Relaxed structures: TaNbW2C3

In TaNbW2C3, every W atom was replaced by Ti, V or Mo. Each began in the structure of TaNbW2C3, and the atoms and the lattice relaxed within its symmetry.

TaNbW2C3 (R3m), relaxed in SOGGA (VASP):
{"group": "R3m", "cell": {"a": 3.058, "c": 29.962}, "sites": [["C", "3a", 0, 0, 0.0052], ["C", "3a", 0, 0, 0.497], ["C", "3a", 0, 0, 0.9138], ["Nb", "3a", 0, 0, 0.7907], ["Ta", "3a", 0, 0, 0.6269], ["W", "3a", 0, 0, 0.2051], ["W", "3a", 0, 0, 0.3763]]}

TaNbW2C3 (R3m), relaxed in r2SCAN+SOC (our DFT code):
{"group": "R3m", "cell": {"a": 3.077, "c": 30.183}, "sites": [["C", "3a", 0, 0, 0.0864], ["C", "3a", 0, 0, 0.5027], ["C", "3a", 0, 0, 0.9946], ["Nb", "3a", 0, 0, 0.2094], ["Ta", "3a", 0, 0, 0.3731], ["W", "3a", 0, 0, 0.6238], ["W", "3a", 0, 0, 0.795]]}

TaNbTi2C3 (R3m), relaxed in PBEsol (our DFT code):
{"group": "R3m", "cell": {"a": 3.087, "c": 29.727}, "sites": [["C", "3a", 0, 0, 0.0046], ["C", "3a", 0, 0, 0.4976], ["C", "3a", 0, 0, 0.9147], ["Nb", "3a", 0, 0, 0.7921], ["Ta", "3a", 0, 0, 0.6246], ["Ti", "3a", 0, 0, 0.2079], ["Ti", "3a", 0, 0, 0.3735]]}

TaNbTi2C3 (R3m), relaxed in HSE06 (our DFT code):
{"group": "R3m", "cell": {"a": 3.104, "c": 29.736}, "sites": [["C", "3a", 0, 0, 0.0856], ["C", "3a", 0, 0, 0.5028], ["C", "3a", 0, 0, 0.9954], ["Nb", "3a", 0, 0, 0.207], ["Ta", "3a", 0, 0, 0.3757], ["Ti", "3a", 0, 0, 0.6268], ["Ti", "3a", 0, 0, 0.7918]]}

TaNbV2C3 (R3m), relaxed in PBEsol (our DFT code):
{"group": "R3m", "cell": {"a": 3.007, "c": 29.289}, "sites": [["C", "3a", 0, 0, 0.0873], ["C", "3a", 0, 0, 0.5006], ["C", "3a", 0, 0, 0.9927], ["Nb", "3a", 0, 0, 0.2096], ["Ta", "3a", 0, 0, 0.374], ["V", "3a", 0, 0, 0.626], ["V", "3a", 0, 0, 0.7948]]}

TaNbV2C3 (R3m), relaxed in HSE06 (our DFT code):
{"group": "R3m", "cell": {"a": 3.002, "c": 29.406}, "sites": [["C", "3a", 0, 0, 0.0875], ["C", "3a", 0, 0, 0.5003], ["C", "3a", 0, 0, 0.9922], ["Nb", "3a", 0, 0, 0.2097], ["Ta", "3a", 0, 0, 0.374], ["V", "3a", 0, 0, 0.626], ["V", "3a", 0, 0, 0.7953]]}

TaNbMo2C3 (R3m), relaxed in PBEsol (our DFT code):
{"group": "R3m", "cell": {"a": 3.071, "c": 29.862}, "sites": [["C", "3a", 0, 0, 0.0056], ["C", "3a", 0, 0, 0.4965], ["C", "3a", 0, 0, 0.9142], ["Mo", "3a", 0, 0, 0.2054], ["Mo", "3a", 0, 0, 0.3753], ["Nb", "3a", 0, 0, 0.791], ["Ta", "3a", 0, 0, 0.6271]]}

TaNbMo2C3 (R3m), relaxed in SOGGA (VASP):
{"group": "R3m", "cell": {"a": 3.065, "c": 29.804}, "sites": [["C", "3a", 0, 0, 0.0859], ["C", "3a", 0, 0, 0.5035], ["C", "3a", 0, 0, 0.9944], ["Mo", "3a", 0, 0, 0.6246], ["Mo", "3a", 0, 0, 0.7947], ["Nb", "3a", 0, 0, 0.2089], ["Ta", "3a", 0, 0, 0.3729]]}

TaNbMo2C3 (R3m), relaxed in r2SCAN+SOC (our DFT code):
{"group": "R3m", "cell": {"a": 3.09, "c": 30.051}, "sites": [["C", "3a", 0, 0, 0.0056], ["C", "3a", 0, 0, 0.4964], ["C", "3a", 0, 0, 0.9143], ["Mo", "3a", 0, 0, 0.2053], ["Mo", "3a", 0, 0, 0.3752], ["Nb", "3a", 0, 0, 0.791], ["Ta", "3a", 0, 0, 0.6271]]}

TaNbMo2C3 (R3m), relaxed in HSE06 (our DFT code):
{"group": "R3m", "cell": {"a": 3.076, "c": 29.821}, "sites": [["C", "3a", 0, 0, 0.086], ["C", "3a", 0, 0, 0.5036], ["C", "3a", 0, 0, 0.9941], ["Mo", "3a", 0, 0, 0.6249], ["Mo", "3a", 0, 0, 0.7948], ["Nb", "3a", 0, 0, 0.2088], ["Ta", "3a", 0, 0, 0.3727]]}

TaNbTi2C3 (R3m), held on the lattice of TaNbW2C3, relaxed in r2SCAN (our DFT code):
{"group": "R3m", "cell": {"a": 3.078, "c": 30.187}, "sites": [["C", "3a", 0, 0, 0.0045], ["C", "3a", 0, 0, 0.4977], ["C", "3a", 0, 0, 0.9146], ["Nb", "3a", 0, 0, 0.7921], ["Ta", "3a", 0, 0, 0.6247], ["Ti", "3a", 0, 0, 0.208], ["Ti", "3a", 0, 0, 0.3735]]}

TaNbTi2C3 (R3m), held on the lattice of TaNbW2C3, relaxed in PBEsol (our DFT code):
{"group": "R3m", "cell": {"a": 3.064, "c": 29.999}, "sites": [["C", "3a", 0, 0, 0.0853], ["C", "3a", 0, 0, 0.5021], ["C", "3a", 0, 0, 0.9955], ["Nb", "3a", 0, 0, 0.2081], ["Ta", "3a", 0, 0, 0.3753], ["Ti", "3a", 0, 0, 0.6265], ["Ti", "3a", 0, 0, 0.7922]]}

TaNbTi2C3 (R3m), held on the lattice of TaNbW2C3, relaxed in HSE06 (our DFT code):
{"group": "R3m", "cell": {"a": 3.071, "c": 29.96}, "sites": [["C", "3a", 0, 0, 0.0046], ["C", "3a", 0, 0, 0.4975], ["C", "3a", 0, 0, 0.9144], ["Nb", "3a", 0, 0, 0.7926], ["Ta", "3a", 0, 0, 0.6244], ["Ti", "3a", 0, 0, 0.208], ["Ti", "3a", 0, 0, 0.3734]]}
